Tetragonal Fe4CoMnNi2 from first principles

This crystal was derived from Fe4CoPtNi2 (P4/mmm; itself made from CoFe by substitution) by replacing Pt by Mn.

Method
VASP relaxed the cell in PBE, with PBE PAW potentials (Mn_pv, Fe, Co, Ni), a 500 eV cutoff, Gaussian smearing of 0.1 eV. A copy was also relaxed with the machine-learned potential MACE-MPA-0.

Computing times, on virtual CPUs of a shared server
Method | k-points | One run
PBE (VASP) | 9×9×8 | 2.9 min on 4 CPUs
MACE-MPA-0 | n/a | under 1 s on 1 CPU
One run is the wall time to compute the 8-atom cell from scratch, at fixed geometry with those k-points, plus any analysis of its bands, orbitals and charges, which differs between methods.

A machine-learned potential finds that this structure, once disturbed, distorts and gains at least 51 meV per atom. The density of states is a broadened average over interpolated bands, and can be 20% or more from the value at the Fermi level itself. The formation energy's elemental references include antiferromagnetic fcc Mn. Bulk Fe4CoMnNi2 was computed with parallel spins. At its relaxed geometry under PBE, the lower of two antiparallel starts ends within 15 meV per magnetic atom, so the true order is left open.

Structure
The crystal is tetragonal (P4/mmm). Its primitive cell in JSON:
{"lattice_angstrom": [[4.0835, 0.0, 0.0], [0.0, 4.0835, 0.0], [0.0, 0.0, 5.5602]], "species": ["Fe", "Fe", "Fe", "Fe", "Co", "Ni", "Ni", "Mn"], "fractional": [[0.5, 0.0, 0.752], [0.0, 0.5, 0.752], [0.5, 0.0, 0.248], [0.0, 0.5, 0.248], [0.0, 0.0, 0.0], [0.0, 0.0, 0.5], [0.5, 0.5, 0.5], [0.5, 0.5, 0.0]]}

Properties
Method | Formation energy (eV/atom) | Spin moment per atom (μB) | Volume per atom (Å³) | Density of states at E_F (states/eV per atom)
PBE | 0.069 | 1.99 | 11.59 | 1.23
MACE-MPA-0 | 0.081 | n/a | 11.52 | n/a

It has no band gap in PBE, and the states at the Fermi level are mainly Fe d and Ni d. PBE in the program GPAW has no result, as it didn't converge within the allowed steps.

Stability
At 0 K, MACE-MPA-0 finds it unstable, with imaginary vibration at the zone centre (down to 47i cm⁻¹). In PBE it is unstable against its elements.